Relaxed structures: V5B2C

One point defect at a time was put into V5B2C: B vacancy; C-on-B antisite; B interstitial. The perfect cell has 32 atoms. Its lattice was held, and the atoms relaxed.

V5B2C (I4/mcm), relaxed in PBEsol:
{"group": "I4/mcm", "cell": {"a": 5.517, "c": 10.168}, "sites": [["B", "8h", 0.1148, 0.3852, 0.5], ["C", "4a", 0, 0, 0.25], ["V", "4c", 0, 0, 0], ["V", "16l", 0.173, 0.327, 0.146]]}

A neutral B vacancy in V5B2C (I4/mcm), 32-atom cell, relaxed in r2SCAN:
{"group": "Cmm2", "cell": {"a": 7.849, "b": 10.208, "c": 7.849}, "sites": [["B", "2a", 0, 0, 0.1328], ["B", "2a", 0, 0, 0.3631], ["B", "2b", 0, 0.5, 0.6315], ["B", "4d", 0.1138, 0.5, 0.2497], ["B", "4d", 0.1172, 0, 0.7511], ["C", "4c", 0.25, 0.25, 0.0012], ["C", "4c", 0.25, 0.25, 0.5], ["V", "4d", 0.2402, 0.5, 0.9971], ["V", "4d", 0.2498, 0.5, 0.5003], ["V", "4e", 0, 0.1448, 0.5771], ["V", "4e", 0, 0.1453, 0.9228], ["V", "4e", 0, 0.3462, 0.0903], ["V", "4e", 0, 0.3541, 0.4227], ["V", "8f", 0.1712, 0.35, 0.7479], ["V", "8f", 0.1742, 0.1446, 0.2479]]}

A neutral B vacancy in V5B2C (I4/mcm), 32-atom cell, relaxed in PBEsol:
{"group": "Cmm2", "cell": {"a": 7.802, "b": 10.168, "c": 7.802}, "sites": [["B", "2a", 0, 0, 0.1324], ["B", "2a", 0, 0, 0.3631], ["B", "2b", 0, 0.5, 0.6326], ["B", "4d", 0.114, 0.5, 0.2499], ["B", "4d", 0.1171, 0, 0.7511], ["C", "4c", 0.25, 0.25, 0.001], ["C", "4c", 0.25, 0.25, 0.4997], ["V", "4d", 0.24, 0.5, 0.997], ["V", "4d", 0.2498, 0.5, 0.5006], ["V", "4e", 0, 0.145, 0.577], ["V", "4e", 0, 0.1455, 0.9228], ["V", "4e", 0, 0.3468, 0.0888], ["V", "4e", 0, 0.3541, 0.4232], ["V", "8f", 0.1714, 0.3498, 0.7484], ["V", "8f", 0.1744, 0.1447, 0.2477]]}

A neutral C-on-B antisite in V5B2C (I4/mcm), 32-atom cell, relaxed in r2SCAN:
{"group": "Cmm2", "cell": {"a": 7.849, "b": 10.208, "c": 7.849}, "sites": [["B", "2a", 0, 0, 0.1345], ["B", "2a", 0, 0, 0.3647], ["B", "2b", 0, 0.5, 0.638], ["B", "4d", 0.1144, 0, 0.7499], ["B", "4d", 0.1149, 0.5, 0.2503], ["C", "2b", 0, 0.5, 0.8636], ["C", "4c", 0.25, 0.25, 0.0002], ["C", "4c", 0.25, 0.25, 0.5011], ["V", "4d", 0.248, 0.5, 0.9985], ["V", "4d", 0.2496, 0.5, 0.5005], ["V", "4e", 0, 0.1458, 0.9229], ["V", "4e", 0, 0.1462, 0.5779], ["V", "4e", 0, 0.3539, 0.4224], ["V", "4e", 0, 0.3555, 0.0757], ["V", "8f", 0.1716, 0.3548, 0.7508], ["V", "8f", 0.1727, 0.146, 0.2493]]}

A neutral C-on-B antisite in V5B2C (I4/mcm), 32-atom cell, relaxed in PBEsol:
{"group": "Cmm2", "cell": {"a": 7.802, "b": 10.168, "c": 7.802}, "sites": [["B", "2a", 0, 0, 0.1343], ["B", "2a", 0, 0, 0.3648], ["B", "2b", 0, 0.5, 0.638], ["B", "4d", 0.1145, 0, 0.75], ["B", "4d", 0.115, 0.5, 0.2503], ["C", "2b", 0, 0.5, 0.8634], ["C", "4c", 0.25, 0.25, 0.0002], ["C", "4c", 0.25, 0.25, 0.5011], ["V", "4d", 0.248, 0.5, 0.9985], ["V", "4d", 0.2496, 0.5, 0.5006], ["V", "4e", 0, 0.146, 0.9229], ["V", "4e", 0, 0.1462, 0.5777], ["V", "4e", 0, 0.3539, 0.4226], ["V", "4e", 0, 0.3556, 0.0751], ["V", "8f", 0.1715, 0.3548, 0.7511], ["V", "8f", 0.1728, 0.1461, 0.2493]]}

A neutral B interstitial in V5B2C (I4/mcm), 32-atom cell, relaxed in r2SCAN:
33
Lattice="-2.7751 2.7751 -5.1038 2.7751 -2.7751 -5.1038 -5.5502 -5.5502 0" pbc="T T T"
V -3.682 -4.605 -8.705
V -1.735 -0.948 -8.705
C -2.709 -2.776 -8.542
C -5.484 -5.552 -7.637
B -2.709 -2.776 -7.09
V -3.663 -6.508 -6.572
V -1.754 0.955 -6.572
V -1.737 -4.645 -6.547
V -4.586 -3.796 -6.518
V -0.831 -1.757 -6.518
V -3.681 -0.908 -6.547
B -2.093 -6.206 -5.102
V -5.484 -5.552 -5.05
B -3.349 -4.925 -5.06
B -6.137 -3.42 -5.068
B -0.563 -3.389 -5.094
V -8.259 -2.776 -5.078
B -4.854 -2.164 -5.094
B 0.72 -2.133 -5.068
B -2.068 -0.628 -5.06
B -3.325 0.653 -5.102
V -2.709 -2.776 -5.008
V -3.653 -6.51 -3.576
V -1.75 -4.601 -3.599
V -4.547 -3.738 -3.575
V -0.87 -1.815 -3.575
V -3.668 -0.952 -3.599
V -1.765 0.957 -3.576
C -5.484 -5.552 -2.546
C -2.709 -2.776 -2.54
V -3.676 -4.637 -1.485
V -1.741 -0.916 -1.485
V -2.709 -2.776 -0.193

A neutral B interstitial in V5B2C (I4/mcm), 32-atom cell, relaxed in PBEsol:
33
Lattice="-2.7584 2.7584 -5.0838 2.7584 -2.7584 -5.0838 -5.5168 -5.5168 0" pbc="T T T"
V -3.661 -4.578 -8.669
V -1.723 -0.942 -8.669
C -2.692 -2.76 -8.504
C -5.451 -5.518 -7.613
B -2.692 -2.76 -7.047
V -3.643 -6.47 -6.547
V -1.727 -4.618 -6.526
V -4.56 -3.775 -6.497
V -0.825 -1.745 -6.497
V -3.658 -0.902 -6.526
V -1.742 0.951 -6.547
B -2.077 -6.17 -5.081
B -0.562 -3.372 -5.074
V -8.209 -2.76 -5.058
B -4.823 -2.148 -5.074
B -3.308 0.65 -5.081
V -5.451 -5.518 -5.03
B -3.329 -4.894 -5.042
B -6.101 -3.399 -5.048
V -2.692 -2.76 -4.982
B 0.716 -2.12 -5.048
B -2.056 -0.626 -5.042
V -3.633 -6.472 -3.562
V -1.739 -4.573 -3.583
V -4.52 -3.717 -3.562
V -0.864 -1.802 -3.562
V -3.646 -0.946 -3.583
V -1.752 0.953 -3.562
C -5.451 -5.518 -2.539
C -2.692 -2.76 -2.534
V -3.656 -4.609 -1.48
V -1.729 -0.91 -1.48
V -2.692 -2.76 -0.192
